Crystal record: Fe5RhPt2 (I4/mmm)

The starting structure is a calculated one from the Alexandria database (agm005883382).

How was it computed?
PBEsol: plane-wave DFT (VASP), gave the structure
MACE-MPA-0: machine-learned potential, relaxed for itself

Computing times, on virtual CPUs of a shared Intel Xeon server
Method | k-points | One run
PBEsol (VASP) | 10×10×10 | not given
MS-PBEl (VASP) | 10×10×10 | not given
r2SCAN (GPAW) | 10×10×10 | 11 min on 8 CPUs
MACE-MPA-0 | n/a | under 1 s on 1 CPU
PBEsol+DMFT (w2dynamics) | 10×10×10 | not given
One run is the wall time to compute the 8-atom cell from scratch, at fixed geometry with those k-points, plus any analysis of its bands, orbitals and charges, which differs between methods. DMFT's k-points and times are for primitive cells, which can have fewer atoms, and one run covers its bands and all the iterations of its loop.

The anisotropy is the energy with the spins across an axis, as a mean over such directions, less that with them along it. Here that axis is the crystal's main axis of symmetry. It is the spin-orbit part alone, with no dipolar or shape energy, for a perfectly ordered crystal at 0 K, from the magnetic force theorem on a finer k-mesh than the one listed (in the first method, 17×17×17). In tests on 17 metals, PBEsol gave the measured sign for 16, but came within a factor of two for only 10. Bulk Fe5RhPt2 was computed with parallel spins. At its relaxed geometry under PBEsol, the lower of two antiparallel starts ends about 15 meV per magnetic atom higher, and no other order was tried.

Where are the atoms?
The crystal is tetragonal (I4/mmm). Its primitive cell in extended XYZ format, in Å:
8
Lattice="2.6334 -2.6334 3.6573 -2.6334 2.6334 3.6573 -2.6334 -2.6334 -3.6573" pbc="T T T"
Fe 0 0 0
Fe -1.317 -1.317 1.829
Fe 1.317 -1.317 1.829
Fe -1.317 -1.317 -1.829
Fe -1.317 1.317 1.829
Rh 0 0 3.657
Pt 0 -2.633 0
Pt -2.633 0 0

What does the calculation predict?
Method | Formation energy (eV/atom) | Spin moment per atom (μB) | Volume per atom (Å³) | Magnetocrystalline anisotropy (positive for an easy axis), in meV/atom
PBEsol | −0.064 | 1.76 | 12.68 | 1.075
MACE-MPA-0 | −0.109 | n/a | 13.47 | n/a

It has no band gap in PBEsol, and the states at the Fermi level are mainly Fe d. LDA in the program GPAW has no result, as it didn't converge within the allowed steps. MS2 in the program VASP has no result, as it relaxes the parent to another structure. Dynamical mean-field theory (PBEsol+DMFT in w2dynamics; U = 6.6 eV and J = 0.82 eV on Fe d; U = 4.5 eV and J = 0.67 eV on Rh d) describes the paramagnet at 600 K. Such results depend on U and J. The paramagnet is a metal whose carriers scatter strongly off the large moments of Fe, so no mass enhancement is given. It has unscreened d moments of up to 2.2 μB.

What is known of its stability?
At 0 K, MACE-MPA-0 finds no imaginary vibration in a supercell of 64 atoms.